Relaxed structures: In4P3As

In In4P3As, every In atom was replaced by Al or Ga. Each began in the structure of In4P3As, and the atoms and the lattice relaxed within its symmetry.

In4P3As (R-3m), relaxed in SCAN+rVV10 (VASP):
{"group": "R-3m", "cell": {"a": 3.892, "c": 38.406}, "sites": [["As", "3a", 0, 0, 0], ["In", "6c", 0, 0, 0.1263], ["In", "6c", 0, 0, 0.3784], ["P", "3b", 0, 0, 0.5], ["P", "6c", 0, 0, 0.249]]}

In4P3As (R-3m), relaxed in HSE06 (our DFT code):
{"group": "R-3m", "cell": {"a": 3.895, "c": 38.626}, "sites": [["As", "3a", 0, 0, 0], ["In", "6c", 0, 0, 0.1264], ["In", "6c", 0, 0, 0.3786], ["P", "3b", 0, 0, 0.5], ["P", "6c", 0, 0, 0.2489]]}

In4P3As (R-3m), relaxed in HSE12s (our DFT code):
{"group": "R-3m", "cell": {"a": 3.891, "c": 38.58}, "sites": [["As", "3a", 0, 0, 0], ["In", "6c", 0, 0, 0.1264], ["In", "6c", 0, 0, 0.3786], ["P", "3b", 0, 0, 0.5], ["P", "6c", 0, 0, 0.2489]]}

In4P3As (R-3m), relaxed in LDA (CP2K):
{"group": "R-3m", "cell": {"a": 3.869, "c": 38.042}, "sites": [["As", "3a", 0, 0, 0], ["In", "6c", 0, 0, 0.1261], ["In", "6c", 0, 0, 0.3781], ["P", "3b", 0, 0, 0.5], ["P", "6c", 0, 0, 0.2488]]}

Al4P3As (R-3m), relaxed in SCAN+rVV10 (VASP):
{"group": "R-3m", "cell": {"a": 3.576, "c": 35.655}, "sites": [["Al", "6c", 0, 0, 0.1266], ["Al", "6c", 0, 0, 0.3795], ["As", "3a", 0, 0, 0], ["P", "3b", 0, 0, 0.5], ["P", "6c", 0, 0, 0.2485]]}

Al4P3As (R-3m), relaxed in HSE06 (our DFT code):
{"group": "R-3m", "cell": {"a": 3.58, "c": 35.627}, "sites": [["Al", "6c", 0, 0, 0.1264], ["Al", "6c", 0, 0, 0.379], ["As", "3a", 0, 0, 0], ["P", "3b", 0, 0, 0.5], ["P", "6c", 0, 0, 0.2486]]}

Al4P3As (R-3m), relaxed in HSE12s (our DFT code):
{"group": "R-3m", "cell": {"a": 3.576, "c": 35.579}, "sites": [["Al", "6c", 0, 0, 0.1264], ["Al", "6c", 0, 0, 0.3791], ["As", "3a", 0, 0, 0], ["P", "3b", 0, 0, 0.5], ["P", "6c", 0, 0, 0.2486]]}

Al4P3As (R-3m), relaxed in LDA (CP2K):
{"group": "R-3m", "cell": {"a": 3.559, "c": 35.397}, "sites": [["Al", "6c", 0, 0, 0.1265], ["Al", "6c", 0, 0, 0.3793], ["As", "3a", 0, 0, 0], ["P", "3b", 0, 0, 0.5], ["P", "6c", 0, 0, 0.2485]]}

Ga4P3As (R-3m), unstable to distortion according to a learned potential, relaxed in r2SCAN (our DFT code):
{"group": "R-3m", "cell": {"a": 3.646, "c": 36.131}, "sites": [["As", "3a", 0, 0, 0], ["Ga", "6c", 0, 0, 0.127], ["Ga", "6c", 0, 0, 0.3801], ["P", "3b", 0, 0, 0.5], ["P", "6c", 0, 0, 0.249]]}

Ga4P3As (R-3m), unstable to distortion according to a learned potential, relaxed in SCAN+rVV10 (VASP):
{"group": "R-3m", "cell": {"a": 3.629, "c": 36.096}, "sites": [["As", "3a", 0, 0, 0], ["Ga", "6c", 0, 0, 0.1268], ["Ga", "6c", 0, 0, 0.3802], ["P", "3b", 0, 0, 0.5], ["P", "6c", 0, 0, 0.2491]]}

Ga4P3As (R-3m), unstable to distortion according to a learned potential, relaxed in HSE06 (our DFT code):
{"group": "R-3m", "cell": {"a": 3.632, "c": 36.358}, "sites": [["As", "3a", 0, 0, 0], ["Ga", "6c", 0, 0, 0.1271], ["Ga", "6c", 0, 0, 0.3805], ["P", "3b", 0, 0, 0.5], ["P", "6c", 0, 0, 0.249]]}

Ga4P3As (R-3m), unstable to distortion according to a learned potential, relaxed in HSE12s (our DFT code):
{"group": "R-3m", "cell": {"a": 3.629, "c": 36.334}, "sites": [["As", "3a", 0, 0, 0], ["Ga", "6c", 0, 0, 0.1271], ["Ga", "6c", 0, 0, 0.3805], ["P", "3b", 0, 0, 0.5], ["P", "6c", 0, 0, 0.249]]}

Ga4P3As (R-3m), unstable to distortion according to a learned potential, relaxed in LDA (CP2K):
{"group": "R-3m", "cell": {"a": 3.602, "c": 35.812}, "sites": [["As", "3a", 0, 0, 0], ["Ga", "6c", 0, 0, 0.1267], ["Ga", "6c", 0, 0, 0.3798], ["P", "3b", 0, 0, 0.5], ["P", "6c", 0, 0, 0.2489]]}

Ga4P3As (R-3m), held on the lattice of In4P3As, relaxed in r2SCAN (our DFT code):
{"group": "R-3m", "cell": {"a": 3.913, "c": 38.552}, "sites": [["As", "3a", 0, 0, 0], ["Ga", "6c", 0, 0, 0.1299], ["Ga", "6c", 0, 0, 0.3841], ["P", "3b", 0, 0, 0.5], ["P", "6c", 0, 0, 0.2522]]}

Ga4P3As (R-3m), held on the lattice of In4P3As, relaxed in SCAN+rVV10 (VASP):
{"group": "R-3m", "cell": {"a": 3.891, "c": 38.415}, "sites": [["As", "3a", 0, 0, 0], ["Ga", "6c", 0, 0, 0.1294], ["Ga", "6c", 0, 0, 0.3837], ["P", "3b", 0, 0, 0.5], ["P", "6c", 0, 0, 0.2521]]}

Ga4P3As (R-3m), held on the lattice of In4P3As, relaxed in HSE06 (our DFT code):
{"group": "R-3m", "cell": {"a": 3.895, "c": 38.622}, "sites": [["As", "3a", 0, 0, 0], ["Ga", "6c", 0, 0, 0.1298], ["Ga", "6c", 0, 0, 0.3852], ["P", "3b", 0, 0, 0.5], ["P", "6c", 0, 0, 0.251]]}

Ga4P3As (R-3m), held on the lattice of In4P3As, relaxed in HSE12s (our DFT code):
{"group": "R-3m", "cell": {"a": 3.891, "c": 38.577}, "sites": [["As", "3a", 0, 0, 0], ["Ga", "6c", 0, 0, 0.1299], ["Ga", "6c", 0, 0, 0.3853], ["P", "3b", 0, 0, 0.5], ["P", "6c", 0, 0, 0.2511]]}

Ga4P3As (R-3m), held on the lattice of In4P3As, relaxed in LDA (CP2K):
{"group": "R-3m", "cell": {"a": 3.869, "c": 38.037}, "sites": [["As", "3a", 0, 0, 0], ["Ga", "6c", 0, 0, 0.1292], ["Ga", "6c", 0, 0, 0.3828], ["P", "3b", 0, 0, 0.5], ["P", "6c", 0, 0, 0.2519]]}
